Trigonal CaMnF6 from first principles

This crystal was derived from CaMnF6 (R-3) by relaxing it anew from a structure of space group P312.

How was it computed?
VASP relaxed the cell in r2SCAN, with PBE PAW potentials (F, Ca_sv, Mn_pv), a 520 eV cutoff, Gaussian smearing of 0.02 eV. A copy was also relaxed with the hybrid HSE06 (VASP) and PBEsol (GPAW).

Computing times, on virtual CPUs of a shared AMD EPYC server
Method | k-points | One run
r2SCAN (VASP) | 5×5×5 | not given
PBEsol (GPAW) | 5×5×5 | 2 min on 2 CPUs
rSCAN (Quantum ESPRESSO) | 5×5×5 | not given
r2SCAN+SOC (VASP) | 5×5×5 | not given
OFR2 (VASP) | 5×5×5 | not given
HSE06 (VASP) | 3×3×3 | not given
revPBE0 (VASP) | 3×3×3 | not given
RPA@r2SCAN (VASP) | n/a | not given
One run is the wall time to compute the 8-atom cell from scratch, at fixed geometry with those k-points, plus any analysis of its bands, orbitals and charges, which differs between methods. Semilocal runs correct the energies, forces and stresses of HSE06 (VASP) and revPBE0 (VASP) for a coarse k-mesh, and a single run's time leaves them out. The RPA's time for a cell covers about twenty starts of its program, on the primitive cell and several k-meshes, which count as one run.

The formation energy's elemental references include antiferromagnetic fcc Mn. The HSE06 k-mesh is coarse, which can put its gap about 0.05 eV off. The spins were started parallel, and another order may lie lower.

Where are the atoms?
The crystal is trigonal (P312). Its primitive cell in POSCAR format:
CaMnF6
1.0
5.0689 0 0
-2.5345 4.3898 0
0 0 4.8625
F Ca Mn
6 1 1
Direct
0.0431 0.3766 0.2825
0.6234 0.6665 0.2825
0.3335 0.9569 0.2825
0.6234 0.9569 0.7175
0.3335 0.3766 0.7175
0.0431 0.6665 0.7175
0 0 0
0.3333 0.6667 0.5

What is known of its stability?
At 0 K, PBEsol in the program VASP finds no imaginary vibration at the zone centre. In r2SCAN another structure, of space group R-3, lies 6 meV/atom lower. The RPA's numerical error is about 5 meV per atom in a crystal with a clear gap and 15 in one without (40 in a magnetic metal), or at times three times that, so it doesn't resolve smaller differences. Its formation energies count from magnetic elements whose own energies can be 0.1 to 0.2 eV per atom off. In RPA@r2SCAN (VASP), at the r2SCAN geometry, this crystal's formation energy from the elements is −3.087 eV/atom, and another structure, of space group R-3, lies 4 meV/atom lower.

What does the calculation predict?
Property | Method and value
Band gap (eV) | r2SCAN gives 3.34, HSE06 gives 5.40, PBEsol gives 2.38
Formation energy (eV/atom) | r2SCAN gives −3.281, HSE06 gives −3.066, PBEsol gives −2.929
Spin moment per atom (μB) | r2SCAN gives 0.37, HSE06 gives 0.38, PBEsol gives 0.38
Volume per atom (Å³) | r2SCAN gives 13.52, HSE06 gives 13.89, PBEsol gives 13.59

In r2SCAN the valence edge is mainly Mn d and F p; the conduction edge is mainly Mn d. PBEsol+DMFT in the program w2dynamics has no result, as its self-consistent loop didn't settle.